Relaxed structures: Al4BAs4Sb

In Al4BAs4Sb, one Al atom in 12 (site 1 of 4) was replaced by Be, Ge or Pb. All runs used one cell of 30 atoms, in which the atoms and the lattice relaxed.

Al4BAs4Sb (P1), relaxed in PBEsol (VASP):
30
Lattice="-1.5296 3.9259 5.4274 1.5292 7.8456 -5.4229 -10.3304 1.9622 -0.0011" pbc="T T T"
Al -5.098 9.809 -4.298
Al -0.966 5.884 -3.421
As -5.45 7.847 -2.896
Al -7.801 7.848 -2.183
Al -7.801 11.772 -2.181
Sb -1.318 3.922 -1.747
Sb -1.318 7.845 -1.746
Al -3.875 3.924 -1.029
Al -3.876 7.848 -1.028
Al -3.876 11.771 -1.026
As -8.24 5.886 -0.757
As -8.24 9.81 -0.755
B -10.181 1.961 0.001
B -10.181 5.885 0.003
B -10.181 9.809 0.004
As -4.303 1.961 0.344
As -4.303 5.885 0.346
As -4.303 9.809 0.347
As -10.546 3.927 1.074
Al -6.628 5.887 1.126
As -10.546 7.851 1.076
Al -6.628 9.811 1.128
As -10.546 11.775 1.077
Al -2.495 1.962 2.004
Al -2.495 5.886 2.005
As -6.979 3.925 2.528
As -6.979 7.849 2.529
Al -9.33 7.85 3.243
Sb -2.847 3.924 3.678
As -9.769 5.889 4.669

Al4BAs4Sb (P1), relaxed in rev-vdW-DF2 (CP2K):
30
Lattice="-1.5407 3.9781 5.4696 1.54 7.9506 -5.4658 -10.4191 1.9888 -0.0052" pbc="T T T"
Al -5.14 9.94 -4.331
Al -0.984 5.964 -3.437
As -5.494 7.951 -2.927
Al -7.862 7.953 -2.2
Al -7.863 11.929 -2.199
Sb -1.34 3.976 -1.774
Sb -1.34 7.952 -1.773
Al -3.912 3.976 -1.037
Al -3.912 7.952 -1.036
Al -3.913 11.928 -1.035
As -8.3 5.965 -0.77
As -8.3 9.941 -0.769
B -10.269 1.987 -0.012
B -10.27 5.963 -0.01
B -10.27 9.94 -0.009
As -4.336 1.987 0.34
As -4.337 5.964 0.341
As -4.337 9.94 0.342
As -10.643 3.979 1.093
Al -6.681 5.965 1.136
As -10.644 7.955 1.094
Al -6.681 9.942 1.137
As -10.644 11.931 1.096
Al -2.524 1.99 2.03
Al -2.524 5.966 2.031
As -7.034 3.977 2.54
As -7.034 7.953 2.541
Al -9.403 7.955 3.268
Sb -2.88 3.978 3.694
As -9.841 5.967 4.698

Be substituting for Al (site 1 of 4) in Al4BAs4Sb (P1), 1 in 12, relaxed in PBEsol (VASP):
30
Lattice="-1.5449 3.8206 5.4619 1.5403 7.6323 -5.4566 -10.311 1.9128 0.0313" pbc="T T T"
B -8.645 9.509 -5.403
Al -5.089 9.538 -4.315
Be -0.886 5.729 -3.53
As -5.432 7.634 -2.87
Al -7.8 7.645 -2.213
Al -7.798 11.446 -2.183
Sb -1.286 3.987 -1.802
Sb -1.289 7.477 -1.783
Al -3.843 3.839 -1.054
Al -3.847 7.681 -1.011
Al -3.899 11.398 -0.985
As -8.227 5.742 -0.721
As -8.221 9.544 -0.711
B -10.175 5.746 0.019
B -10.173 9.553 0.043
As -4.309 1.922 0.349
As -4.317 5.74 0.369
As -4.171 9.533 0.52
As -10.541 3.826 1.093
As -10.524 7.645 1.129
As -0.337 9.532 1.11
Al -6.55 9.557 1.135
Al -6.629 5.731 1.163
Al -2.502 1.861 1.974
Al -2.498 5.766 1.98
As -6.988 3.809 2.59
As -6.989 7.656 2.578
Al -9.327 7.639 3.303
Sb -2.88 3.817 3.731
As -9.795 5.716 4.74

Ge substituting for Al (site 1 of 4) in Al4BAs4Sb (P1), 1 in 12, relaxed in PBEsol (VASP):
30
Lattice="-1.505 3.9695 5.3768 1.5052 7.9279 -5.3687 -10.3276 1.9828 -0.0461" pbc="T T T"
Al -5.123 9.928 -4.284
Ge -0.942 5.958 -3.378
As -5.455 7.938 -2.905
Al -7.805 7.939 -2.175
Al -7.849 11.906 -2.194
Sb -1.303 3.95 -1.752
Sb -1.316 7.952 -1.733
Al -3.89 3.978 -1.044
Al -3.893 7.891 -1.038
Al -3.886 11.912 -1.028
As -8.232 5.947 -0.802
As -8.251 9.921 -0.783
B -10.2 2.011 0.006
B -10.17 5.98 -0.032
B -10.195 9.826 -0.019
As -4.29 1.994 0.326
As -4.308 5.935 0.341
As -4.289 9.901 0.309
As -10.528 3.985 0.984
As -10.525 7.911 0.993
As -10.477 11.91 1.003
Al -6.643 5.937 1.099
Al -6.632 9.913 1.098
Al -2.461 2.011 1.967
Al -2.467 5.927 1.96
As -6.99 3.962 2.494
As -6.973 7.928 2.475
Al -9.331 7.927 3.174
Sb -2.83 3.972 3.661
As -9.766 5.953 4.595

Pb substituting for Al (site 1 of 4) in Al4BAs4Sb (P1), 1 in 12, relaxed in PBEsol (VASP):
30
Lattice="-1.5362 3.93 5.4231 1.5619 7.9223 -5.4611 -10.4359 1.953 -0.01" pbc="T T T"
Al -5.135 9.865 -4.347
Pb -0.989 5.857 -3.472
As -5.489 7.887 -2.947
Al -7.823 7.877 -2.197
Al -7.826 11.827 -2.225
Sb -1.366 8.038 -1.681
Sb -1.392 3.772 -1.587
Al -3.939 7.866 -1.074
Al -3.973 3.957 -0.982
As -8.338 5.921 -0.781
As -8.333 9.847 -0.827
B -10.226 1.972 -0.018
B -10.262 5.905 0.048
B -10.247 9.844 -0.027
As -4.525 9.911 0.108
As -4.35 1.956 0.362
As -4.344 5.948 0.376
As -10.632 7.9 1.046
As -10.408 11.857 0.987
As -10.606 3.906 1.07
Al -6.703 5.933 1.099
Al -6.754 9.855 1.073
Al -2.477 1.955 1.975
Al -2.481 5.892 1.996
As -7.041 3.948 2.475
As -7.034 7.901 2.517
Al -9.401 7.886 3.212
Sb -2.834 3.912 3.677
Al -5.441 3.978 4.327
As -9.825 5.902 4.623

Pb substituting for Al (site 1 of 4) in Al4BAs4Sb (P1), 1 in 12, relaxed in rev-vdW-DF2 (CP2K):
30
Lattice="-1.5384 4.0153 5.4797 1.5426 8.0401 -5.485 -10.5226 2.0054 -0.0378" pbc="T T T"
Al -5.201 10.04 -4.372
Pb -1.013 6.039 -3.501
As -5.541 8.017 -2.983
Al -7.898 8.031 -2.209
Al -7.938 12.049 -2.237
Sb -1.387 3.895 -1.653
Sb -1.404 8.188 -1.657
Al -4.002 7.985 -1.075
Al -3.995 4.014 -1.011
As -8.395 6.03 -0.805
As -8.414 10.032 -0.834
B -10.319 2.015 -0.036
B -10.356 6.028 0.018
B -10.355 10.015 -0.02
As -4.586 10.054 0.111
As -4.374 1.985 0.347
As -4.378 6.025 0.369
As -10.488 12.074 1.012
As -10.712 3.992 1.065
Al -6.762 6.039 1.107
As -10.731 8.044 1.061
Al -6.832 10.033 1.09
Al -2.511 2.016 2.019
Al -2.517 6.013 2.043
As -7.106 4.028 2.486
As -7.088 8.04 2.53
Al -9.476 8.046 3.238
Sb -2.873 4.006 3.714
Al -5.502 4.049 4.365
As -9.892 6.035 4.656
